Relaxed structures: Ba3InS4Cl

One point defect at a time was put into Ba3InS4Cl: S vacancy; Cl-on-S antisite; Ba vacancy (10-fold site). The perfect cell has 36 atoms. Its lattice was held, and the atoms relaxed.

Ba3InS4Cl (I4/mcm), relaxed in r2SCAN:
{"group": "I4/mcm", "cell": {"a": 8.406, "c": 14.496}, "sites": [["Ba", "4a", 0, 0, 0.25], ["Ba", "8h", 0.1544, 0.3456, 0], ["Cl", "4c", 0, 0, 0], ["In", "4b", 0, 0.5, 0.25], ["S", "16l", 0.1583, 0.3417, 0.3576]]}

Ba3InS4Cl (I4/mcm), relaxed in PBEsol:
{"group": "I4/mcm", "cell": {"a": 8.255, "c": 14.322}, "sites": [["Ba", "4a", 0, 0, 0.25], ["Ba", "8h", 0.1529, 0.3471, 0], ["Cl", "4c", 0, 0, 0], ["In", "4b", 0, 0.5, 0.25], ["S", "16l", 0.1608, 0.3392, 0.3581]]}

A neutral S vacancy in Ba3InS4Cl (I4/mcm), 36-atom cell, relaxed in r2SCAN:
35
Lattice="-4.2032 4.2032 -7.2478 4.2032 -4.2032 -7.2478 -8.4064 -8.4064 0" pbc="T T T"
Cl -0.039 -0.013 -14.426
S -1.418 -3.011 -12.499
S -7.062 -5.441 -12.357
Ba -4.09 -4.352 -10.964
In -4.245 -8.449 -10.861
Ba -8.416 -8.146 -10.831
In -7.988 -3.785 -10.516
S -5.543 -7.096 -9.299
S -1.35 -5.553 -9.344
S -9.659 -5.456 -9.274
S 1.312 -2.891 -9.29
S -2.874 -1.326 -9.334
Cl -4.312 -4.195 -7.483
Ba -5.527 -1.324 -7.351
Ba 1.281 -5.526 -7.276
Ba -1.323 -2.922 -7.276
Ba -2.904 1.299 -7.275
Ba -5.492 -9.696 -7.177
Ba -2.926 -7.13 -7.219
Ba -7.139 -5.616 -7.154
Ba -9.819 -2.935 -7.154
Cl -0.013 -0.039 -7.178
S -3.011 -1.418 -5.252
S -9.769 -5.566 -5.162
S -1.369 -5.572 -5.158
S -7.121 -2.918 -5.247
S 1.313 -2.891 -5.191
S -5.441 -7.062 -5.109
Ba -4.352 -4.09 -3.716
Ba -8.146 -8.416 -3.583
In -0.013 -4.216 -3.643
In -4.188 0.015 -3.645
S -7.096 -5.543 -2.052
S -1.326 -2.874 -2.086
Cl -4.195 -4.312 -0.235

A neutral S vacancy in Ba3InS4Cl (I4/mcm), 36-atom cell, relaxed in PBEsol:
35
Lattice="-4.1274 4.1274 -7.161 4.1274 -4.1274 -7.161 -8.2548 -8.2548 0" pbc="T T T"
Cl -0.04 -0.013 -14.245
S -1.412 -2.945 -12.365
S -6.919 -5.349 -12.206
Ba -4.021 -4.269 -10.825
In -4.168 -8.295 -10.729
Ba -8.261 -8.011 -10.703
In -7.83 -3.703 -10.373
S -5.463 -6.945 -9.178
S -1.34 -5.467 -9.224
S -9.499 -5.372 -9.165
S 1.315 -2.812 -9.171
S -2.796 -1.321 -9.218
Cl -4.233 -4.121 -7.41
Ba -5.425 -1.298 -7.277
Ba 1.244 -5.415 -7.187
Ba -1.288 -2.883 -7.187
Ba -2.864 1.264 -7.196
Ba -5.379 -9.507 -7.089
Ba -2.883 -7.01 -7.138
Ba -7.021 -5.504 -7.061
Ba -9.632 -2.893 -7.061
Cl -0.013 -0.04 -7.084
S -6.972 -2.845 -5.189
S -2.945 -1.412 -5.204
S -9.616 -5.489 -5.104
S -1.371 -5.498 -5.095
S 1.305 -2.822 -5.144
S -5.349 -6.919 -5.045
Ba -4.269 -4.021 -3.664
In -0.012 -4.14 -3.601
In -4.107 0.02 -3.602
Ba -8.011 -8.261 -3.542
S -1.321 -2.796 -2.057
S -6.945 -5.463 -2.017
Cl -4.121 -4.233 -0.249

A neutral Cl-on-S antisite in Ba3InS4Cl (I4/mcm), 36-atom cell, spin-polarized, relaxed in r2SCAN:
36
Lattice="-4.2032 4.2032 -7.2478 4.2032 -4.2032 -7.2478 -8.4064 -8.4064 0" pbc="T T T"
Cl -4.205 -4.206 -14.359
S -7.203 -5.74 -12.558
S -1.3 -2.818 -12.392
Ba -4.129 -4.257 -10.955
In -4.23 -0.026 -10.851
Ba -8.411 -8.353 -10.85
In 0.017 -4.186 -10.847
S -5.49 -7.01 -9.345
S -9.669 -5.466 -9.336
S -1.338 -5.542 -9.31
S 1.325 -2.879 -9.293
S -2.919 -1.371 -9.289
Cl -6.95 -2.747 -8.968
Cl -0.036 -0.014 -7.414
Ba -5.523 -9.726 -7.274
Ba -7.129 -5.508 -7.268
Ba -9.712 -2.926 -7.268
Ba -2.864 1.34 -7.304
Ba -2.932 -7.135 -7.222
Ba 1.289 -5.509 -7.24
Ba -1.306 -2.914 -7.24
Cl -4.206 -4.205 -7.112
Ba -5.39 -1.187 -7.079
S -5.74 -7.203 -5.31
S -9.737 -5.534 -5.187
S -7.065 -2.862 -5.181
S 1.299 -2.905 -5.18
S -1.382 -5.585 -5.114
S -2.818 -1.3 -5.144
In -4.153 -8.356 -3.78
Ba -4.257 -4.129 -3.707
Ba -8.353 -8.411 -3.602
In -8.404 -4.201 -3.634
S -7.01 -5.49 -2.097
S -1.371 -2.919 -2.041
Cl -0.014 -0.036 -0.166

A neutral Cl-on-S antisite in Ba3InS4Cl (I4/mcm), 36-atom cell, spin-polarized, relaxed in PBEsol:
36
Lattice="-4.1274 4.1274 -7.161 4.1274 -4.1274 -7.161 -8.2548 -8.2548 0" pbc="T T T"
Cl -4.125 -4.134 -14.176
S -7.038 -5.632 -12.403
S -1.295 -2.742 -12.252
Ba -4.06 -4.187 -10.851
Ba -8.265 -8.205 -10.704
In 0.015 -4.112 -10.719
In -4.148 -0.021 -10.724
S -5.411 -6.864 -9.222
S -1.337 -5.465 -9.196
S -9.529 -5.402 -9.219
S 1.321 -2.806 -9.174
S -2.845 -1.368 -9.173
Cl -6.815 -2.688 -8.879
Cl -0.029 -0.014 -7.327
Ba -5.405 -9.532 -7.182
Ba -7.017 -5.4 -7.181
Ba 1.252 -5.398 -7.155
Ba -9.527 -2.89 -7.181
Ba -1.271 -2.875 -7.155
Ba -2.829 1.299 -7.21
Ba -2.888 -7.015 -7.138
Cl -4.134 -4.125 -7.015
Ba -5.282 -1.155 -7.001
S -5.632 -7.038 -5.242
S -9.585 -5.458 -5.13
S -1.376 -5.503 -5.062
S -6.925 -2.797 -5.137
S 1.299 -2.828 -5.13
S -2.742 -1.295 -5.091
In -4.072 -8.199 -3.707
Ba -4.187 -4.06 -3.69
In -8.256 -4.129 -3.589
Ba -8.205 -8.265 -3.543
S -6.864 -5.411 -2.061
S -1.368 -2.845 -2.012
Cl -0.014 -0.029 -0.166

A neutral Ba vacancy (10-fold site) in Ba3InS4Cl (I4/mcm), 36-atom cell, spin-polarized, relaxed in r2SCAN:
{"group": "C222", "cell": {"a": 11.889, "b": 14.496, "c": 11.889}, "sites": [["Ba", "2b", 0, 0.5, 0], ["Ba", "2c", 0, 0.5, 0.5], ["Ba", "2d", 0, 0, 0.5], ["Ba", "4k", 0.25, 0.25, 0.5868], ["Ba", "4k", 0.25, 0.25, 0.9034], ["Ba", "8l", 0.0924, 0.2452, 0.2453], ["Cl", "4g", 0, 0.2519, 0], ["Cl", "4h", 0, 0.2606, 0.5], ["In", "8l", 0.2482, 0.0002, 0.7558], ["S", "8l", 0.0902, 0.3947, 0.749], ["S", "8l", 0.0988, 0.1116, 0.7299], ["S", "8l", 0.2317, 0.3911, 0.0914], ["S", "8l", 0.249, 0.1073, 0.4027]]}

A neutral Ba vacancy (10-fold site) in Ba3InS4Cl (I4/mcm), 36-atom cell, spin-polarized, relaxed in PBEsol (doubtful):
{"group": "C222", "cell": {"a": 11.674, "b": 14.322, "c": 11.674}, "sites": [["Ba", "2b", 0, 0.5, 0], ["Ba", "2c", 0, 0.5, 0.5], ["Ba", "2d", 0, 0, 0.5], ["Ba", "4k", 0.25, 0.25, 0.5891], ["Ba", "4k", 0.25, 0.25, 0.9011], ["Ba", "8l", 0.0942, 0.2462, 0.2459], ["Cl", "4g", 0, 0.2515, 0], ["Cl", "4h", 0, 0.2628, 0.5], ["In", "8l", 0.2475, 0.0003, 0.2433], ["S", "8l", 0.0889, 0.394, 0.7492], ["S", "8l", 0.0958, 0.1119, 0.7288], ["S", "8l", 0.2308, 0.3891, 0.0893], ["S", "8l", 0.2481, 0.1073, 0.4059]]}
